Tetragonal Ti4PdCu from first principles

Ti4PdCu was modelled from Zr4PdCu (P4/mmm) by replacing Zr by Ti, then relaxing it anew from a structure of space group I422.

VASP relaxed the cell in r2SCAN, with PBE PAW potentials (Ti_sv, Cu, Pd), a 500 eV cutoff, Gaussian smearing of 0.1 eV. That geometry also served for revTPSS (VASP). A copy was also relaxed with PBEsol (GPAW) and the machine-learned potential PET-OMat-S.

Computing times, on virtual CPUs of a shared Intel Xeon server
Method | k-points | One run
r2SCAN (VASP) | 9×9×9 | not given
r2SCAN (GPAW) | 9×9×9 | 2.5 min on 8 CPUs
PBEsol (GPAW) | 9×9×9 | 2.1 min on 4 CPUs
revTPSS (VASP) | 9×9×9 | not given
PET-OMat-S | n/a | under 1 s on 1 CPU
PBEsol+DMFT (w2dynamics) | 8×8×8 | not given
One run is the wall time to compute the 6-atom cell from scratch, at fixed geometry with those k-points, plus any analysis of its bands, orbitals and charges, which differs between methods. DMFT's k-points and times are for primitive cells, which can have fewer atoms, and one run covers its bands and all the iterations of its loop.

The density of states is a broadened average over interpolated bands, and can be 20% or more from the value at the Fermi level itself.

The crystal is tetragonal (I422). Its primitive cell in extended XYZ format, in Å:
6
Lattice="-3.1089 3.1089 2.4862 3.1089 -3.1089 2.4862 3.1089 3.1089 -2.4862" pbc="T T T"
Cu 0 0 2.486
Ti 0.954 4.063 1.243
Ti 2.155 0.954 1.243
Ti -0.954 2.155 1.243
Ti 4.063 -0.954 1.243
Pd 0 0 0

Method | Formation energy (eV/atom) | Volume per atom (Å³) | Density of states at E_F (states/eV per atom)
r2SCAN | −0.162 | 16.02 | 1.27
PBEsol | −0.168 | 15.62 | 1.42
PET-OMat-S | −0.152 | 16.13 | n/a
revTPSS | n/a | n/a | 1.42

It has no band gap in r2SCAN, and the states at the Fermi level are mainly Ti d. Dynamical mean-field theory (PBEsol+DMFT in w2dynamics; U = 5.1 eV and J = 0.7 eV on Pd d; U = 3.7 eV and J = 0.57 eV on Ti d) describes the paramagnet at 600 K. Such results depend on U and J. The paramagnet is a Fermi liquid. It has a mass enhancement of 1.3 and no large unscreened d moment.

At 0 K, PET-OMat-S finds it unstable against strain. In r2SCAN another structure, of space group P4/mmm, lies 126 meV/atom lower.